Orthorhombic GeSn2Se2Te from first principles

GeSn2Se2Te was built from PbSn2Se2Te (Cmc21) by replacing Pb by Ge.

PBEsol: plane-wave DFT (VASP), gave the structure
PET-OMat-S: machine-learned potential, relaxed for itself

Computing times, on virtual CPUs of a shared Intel Xeon server
Method | k-points | One run
PBEsol (VASP) | 6×6×5 | 3.8 min on 4 CPUs
r2SCAN (VASP) | 6×6×5 | 4.2 min on 8 CPUs
PET-OMat-S | n/a | under 1 s on 1 CPU
One run is the wall time to compute the 12-atom cell from scratch, at fixed geometry with those k-points, plus any analysis of its bands, orbitals and charges, which differs between methods.

Property | Method and value
Formation energy (eV/atom) | PBEsol gives −0.313, PET-OMat-S gives −0.311
Volume per atom (Å³) | PBEsol gives 26.22, PET-OMat-S gives 27.92

At 0 K, PET-OMat-S finds it unstable, with imaginary vibration at the zone centre (down to 53i cm⁻¹).

The crystal is orthorhombic (Fmm2). Its 12-atom cell in POSCAR format:
GeSn2Se2Te
1.0
8.9252 -2.9648 0
8.9252 2.9648 0
0 0 5.9448
Se Sn Te Ge
4 4 2 2
Direct
0.4078 0.9078 0.9952
0.5922 0.0922 0.4952
0.0922 0.5922 0.9952
0.9078 0.4078 0.4952
0.4206 0.9206 0.5117
0.5794 0.0794 0.0117
0.0794 0.5794 0.5117
0.9206 0.4206 0.0117
0.25 0.75 0.4901
0.75 0.25 0.9901
0.25 0.75 0.0079
0.75 0.25 0.5079

Sn has 5 Se at 2.88 to 3.08 and 1 Te at 3.05 Å; Ge has 2 Se at 2.82 and 4 Te at 2.87 to 3.08 Å.